Relaxed structures: CoMn2TiO6

In CoMn2TiO6, every Co atom was replaced by Fe, Ni or Zn. Each began in the structure of CoMn2TiO6, and the atoms and the lattice relaxed within its symmetry.

CoMn2TiO6 (R3), spin-polarized, relaxed in HSE06 (our DFT code):
{"group": "R3", "cell": {"a": 5.017, "c": 14.031}, "sites": [["Co", "3a", 0, 0, 0.0003], ["Mn", "3a", 0, 0, 0.2794], ["Mn", "3a", 0, 0, 0.7946], ["O", "9b", 0.0066, 0.6388, 0.0625], ["O", "9b", 0.0504, 0.3567, 0.5487], ["Ti", "3a", 0, 0, 0.4864]]}

FeMn2TiO6 (R3), spin-polarized, relaxed in r2SCAN (our DFT code):
{"group": "R3", "cell": {"a": 5.052, "c": 13.929}, "sites": [["Fe", "3a", 0, 0, 0.9983], ["Mn", "3a", 0, 0, 0.2787], ["Mn", "3a", 0, 0, 0.7904], ["O", "9b", 0.0056, 0.6891, 0.3935], ["O", "9b", 0.0489, 0.3532, 0.5522], ["Ti", "3a", 0, 0, 0.4897]]}

NiMn2TiO6 (R3), spin-polarized, relaxed in PBEsol (our DFT code):
{"group": "R3", "cell": {"a": 4.909, "c": 13.837}, "sites": [["Mn", "3a", 0, 0, 0.2879], ["Mn", "3a", 0, 0, 0.7918], ["Ni", "3a", 0, 0, 0.9909], ["O", "9b", 0.0099, 0.6489, 0.0596], ["O", "9b", 0.0355, 0.3599, 0.5518], ["Ti", "3a", 0, 0, 0.4892]]}

NiMn2TiO6 (R3), spin-polarized, relaxed in r2SCAN (our DFT code):
{"group": "R3", "cell": {"a": 4.984, "c": 13.904}, "sites": [["Mn", "3a", 0, 0, 0.2832], ["Mn", "3a", 0, 0, 0.7928], ["Ni", "3a", 0, 0, 0.993], ["O", "9b", 0.0082, 0.6458, 0.0613], ["O", "9b", 0.0459, 0.3584, 0.5511], ["Ti", "3a", 0, 0, 0.488]]}

NiMn2TiO6 (R3), spin-polarized, relaxed in HSE06 (our DFT code):
{"group": "R3", "cell": {"a": 4.999, "c": 13.975}, "sites": [["Mn", "3a", 0, 0, 0.2054], ["Mn", "3a", 0, 0, 0.7202], ["Ni", "3a", 0, 0, 0.0056], ["O", "9b", 0.0241, 0.386, 0.7832], ["O", "9b", 0.0302, 0.69, 0.2702], ["Ti", "3a", 0, 0, 0.5142]]}

ZnMn2TiO6 (R3), spin-polarized, relaxed in r2SCAN (our DFT code):
{"group": "R3", "cell": {"a": 5.021, "c": 13.966}, "sites": [["Mn", "3a", 0, 0, 0.2057], ["Mn", "3a", 0, 0, 0.7188], ["O", "9b", 0.018, 0.3091, 0.1187], ["O", "9b", 0.0382, 0.6969, 0.2733], ["Ti", "3a", 0, 0, 0.5116], ["Zn", "3a", 0, 0, 0.9935]]}

ZnMn2TiO6 (R3), spin-polarized, relaxed in r2SCANh (VASP):
{"group": "R3", "cell": {"a": 5.027, "c": 14.002}, "sites": [["Mn", "3a", 0, 0, 0.2797], ["Mn", "3a", 0, 0, 0.795], ["O", "9b", 0.007, 0.6365, 0.061], ["O", "9b", 0.0468, 0.3574, 0.5478], ["Ti", "3a", 0, 0, 0.4871], ["Zn", "3a", 0, 0, 0.0063]]}
